Relaxed structures: CaMg5Se6

Biaxial strain was applied to CaMg5Se6 in the (100) plane. Positive strain is tensile. Indices refer to the conventional cell of the ordered crystal (C2/m). On the cubic axes of the simpler crystal in which Mg and Ca aren't told apart, (100) is of the type {111}. The atoms and the rest of the lattice relaxed, so that the only stress is the imposed one.

CaMg5Se6 (C2/m), relaxed in r2SCAN+rVV10:
{"group": "C2/m", "cell": {"a": 6.78, "b": 11.75, "c": 6.777, "beta": 109.46}, "sites": [["Ca", "2a", 0, 0, 0], ["Mg", "2d", 0, 0.5, 0.5], ["Mg", "4g", 0, 0.3323, 0], ["Mg", "4h", 0, 0.1659, 0.5], ["Se", "4i", 0.241, 0.5, 0.2598], ["Se", "8j", 0.2411, 0.327, 0.7446]]}

CaMg5Se6 (C2/m), -1% biaxial strain in the (100) plane, relaxed in r2SCAN:
{"group": "C2/m", "cell": {"a": 6.831, "b": 11.674, "c": 6.732, "beta": 109.18}, "sites": [["Ca", "2a", 0, 0, 0], ["Mg", "2d", 0, 0.5, 0.5], ["Mg", "4g", 0, 0.3326, 0], ["Mg", "4h", 0, 0.166, 0.5], ["Se", "4i", 0.2411, 0.5, 0.2598], ["Se", "8j", 0.2407, 0.3271, 0.7446]]}

CaMg5Se6 (C2/m), -1% biaxial strain in the (100) plane, relaxed in PBEsol:
{"group": "C2/m", "cell": {"a": 6.798, "b": 11.608, "c": 6.696, "beta": 109.17}, "sites": [["Ca", "2a", 0, 0, 0], ["Mg", "2d", 0, 0.5, 0.5], ["Mg", "4g", 0, 0.3325, 0], ["Mg", "4h", 0, 0.1654, 0.5], ["Se", "4i", 0.2409, 0.5, 0.2589], ["Se", "8j", 0.241, 0.3272, 0.7443]]}

CaMg5Se6 (C2/m), -1% biaxial strain in the (100) plane, relaxed in r2SCAN+rVV10:
{"group": "C2/m", "cell": {"a": 6.808, "b": 11.633, "c": 6.709, "beta": 109.18}, "sites": [["Ca", "2a", 0, 0, 0], ["Mg", "2d", 0, 0.5, 0.5], ["Mg", "4g", 0, 0.3325, 0], ["Mg", "4h", 0, 0.1657, 0.5], ["Se", "4i", 0.241, 0.5, 0.2595], ["Se", "8j", 0.2408, 0.3271, 0.7445]]}

CaMg5Se6 (C2/m), -0.5% biaxial strain in the (100) plane, relaxed in r2SCAN:
{"group": "C2/m", "cell": {"a": 6.817, "b": 11.733, "c": 6.766, "beta": 109.31}, "sites": [["Ca", "2a", 0, 0, 0], ["Mg", "2d", 0, 0.5, 0.5], ["Mg", "4g", 0, 0.3324, 0], ["Mg", "4h", 0, 0.1661, 0.5], ["Se", "4i", 0.2411, 0.5, 0.26], ["Se", "8j", 0.2409, 0.327, 0.7447]]}

CaMg5Se6 (C2/m), -0.5% biaxial strain in the (100) plane, relaxed in PBEsol:
{"group": "C2/m", "cell": {"a": 6.782, "b": 11.666, "c": 6.73, "beta": 109.31}, "sites": [["Ca", "2a", 0, 0, 0], ["Mg", "2d", 0, 0.5, 0.5], ["Mg", "4g", 0, 0.3324, 0], ["Mg", "4h", 0, 0.1654, 0.5], ["Se", "4i", 0.2409, 0.5, 0.259], ["Se", "8j", 0.2411, 0.3272, 0.7444]]}

CaMg5Se6 (C2/m), -0.5% biaxial strain in the (100) plane, relaxed in r2SCAN+rVV10:
{"group": "C2/m", "cell": {"a": 6.794, "b": 11.691, "c": 6.743, "beta": 109.32}, "sites": [["Ca", "2a", 0, 0, 0], ["Mg", "2d", 0, 0.5, 0.5], ["Mg", "4g", 0, 0.3324, 0], ["Mg", "4h", 0, 0.1658, 0.5], ["Se", "4i", 0.241, 0.5, 0.2597], ["Se", "8j", 0.2409, 0.3271, 0.7445]]}

CaMg5Se6 (C2/m), +0.5% biaxial strain in the (100) plane, relaxed in r2SCAN:
{"group": "C2/m", "cell": {"a": 6.79, "b": 11.851, "c": 6.834, "beta": 109.59}, "sites": [["Ca", "2a", 0, 0, 0], ["Mg", "2d", 0, 0.5, 0.5], ["Mg", "4g", 0, 0.3322, 0], ["Mg", "4h", 0, 0.1663, 0.5], ["Se", "4i", 0.2411, 0.5, 0.2602], ["Se", "8j", 0.2411, 0.3269, 0.7448]]}

CaMg5Se6 (C2/m), +0.5% biaxial strain in the (100) plane, relaxed in PBEsol:
{"group": "C2/m", "cell": {"a": 6.75, "b": 11.783, "c": 6.797, "beta": 109.6}, "sites": [["Ca", "2a", 0, 0, 0], ["Mg", "2d", 0, 0.5, 0.5], ["Mg", "4g", 0, 0.3322, 0], ["Mg", "4h", 0, 0.1656, 0.5], ["Se", "4i", 0.241, 0.5, 0.2593], ["Se", "8j", 0.2413, 0.3271, 0.7445]]}

CaMg5Se6 (C2/m), +0.5% biaxial strain in the (100) plane, relaxed in r2SCAN+rVV10:
{"group": "C2/m", "cell": {"a": 6.766, "b": 11.809, "c": 6.81, "beta": 109.59}, "sites": [["Ca", "2a", 0, 0, 0], ["Mg", "2d", 0, 0.5, 0.5], ["Mg", "4g", 0, 0.3322, 0], ["Mg", "4h", 0, 0.166, 0.5], ["Se", "4i", 0.2411, 0.5, 0.2599], ["Se", "8j", 0.2412, 0.327, 0.7447]]}

CaMg5Se6 (C2/m), +1% biaxial strain in the (100) plane, relaxed in r2SCAN:
{"group": "C2/m", "cell": {"a": 6.776, "b": 11.91, "c": 6.868, "beta": 109.72}, "sites": [["Ca", "2a", 0, 0, 0], ["Mg", "2d", 0, 0.5, 0.5], ["Mg", "4g", 0, 0.332, 0], ["Mg", "4h", 0, 0.1663, 0.5], ["Se", "4i", 0.2411, 0.5, 0.2603], ["Se", "8j", 0.2413, 0.3269, 0.7449]]}

CaMg5Se6 (C2/m), +1% biaxial strain in the (100) plane, relaxed in PBEsol:
{"group": "C2/m", "cell": {"a": 6.735, "b": 11.842, "c": 6.831, "beta": 109.74}, "sites": [["Ca", "2a", 0, 0, 0], ["Mg", "2d", 0, 0.5, 0.5], ["Mg", "4g", 0, 0.332, 0], ["Mg", "4h", 0, 0.1656, 0.5], ["Se", "4i", 0.241, 0.5, 0.2594], ["Se", "8j", 0.2414, 0.3271, 0.7445]]}

CaMg5Se6 (C2/m), +1% biaxial strain in the (100) plane, relaxed in r2SCAN+rVV10:
{"group": "C2/m", "cell": {"a": 6.752, "b": 11.868, "c": 6.844, "beta": 109.73}, "sites": [["Ca", "2a", 0, 0, 0], ["Mg", "2d", 0, 0.5, 0.5], ["Mg", "4g", 0, 0.3321, 0], ["Mg", "4h", 0, 0.1661, 0.5], ["Se", "4i", 0.2411, 0.5, 0.2601], ["Se", "8j", 0.2413, 0.327, 0.7447]]}

CaMg5Se6 (C2/m), +1% biaxial strain in the (100) plane, other dimensions held, relaxed in r2SCAN:
{"group": "C2/m", "cell": {"a": 6.811, "b": 11.91, "c": 6.868, "beta": 109.63}, "sites": [["Ca", "2a", 0, 0, 0], ["Mg", "2d", 0, 0.5, 0.5], ["Mg", "4g", 0, 0.3321, 0], ["Mg", "4h", 0, 0.1665, 0.5], ["Se", "4i", 0.2412, 0.5, 0.2604], ["Se", "8j", 0.2412, 0.3269, 0.745]]}

CaMg5Se6 (C2/m), +1% biaxial strain in the (100) plane, other dimensions held, relaxed in PBEsol:
{"group": "C2/m", "cell": {"a": 6.774, "b": 11.842, "c": 6.831, "beta": 109.64}, "sites": [["Ca", "2a", 0, 0, 0], ["Mg", "2d", 0, 0.5, 0.5], ["Mg", "4g", 0, 0.3321, 0], ["Mg", "4h", 0, 0.1658, 0.5], ["Se", "4i", 0.2411, 0.5, 0.2596], ["Se", "8j", 0.2413, 0.3271, 0.7446]]}

CaMg5Se6 (C2/m), +1% biaxial strain in the (100) plane, other dimensions held, relaxed in r2SCAN+rVV10:
{"group": "C2/m", "cell": {"a": 6.788, "b": 11.868, "c": 6.844, "beta": 109.63}, "sites": [["Ca", "2a", 0, 0, 0], ["Mg", "2d", 0, 0.5, 0.5], ["Mg", "4g", 0, 0.3321, 0], ["Mg", "4h", 0, 0.1662, 0.5], ["Se", "4i", 0.2411, 0.5, 0.2601], ["Se", "8j", 0.2412, 0.327, 0.7448]]}
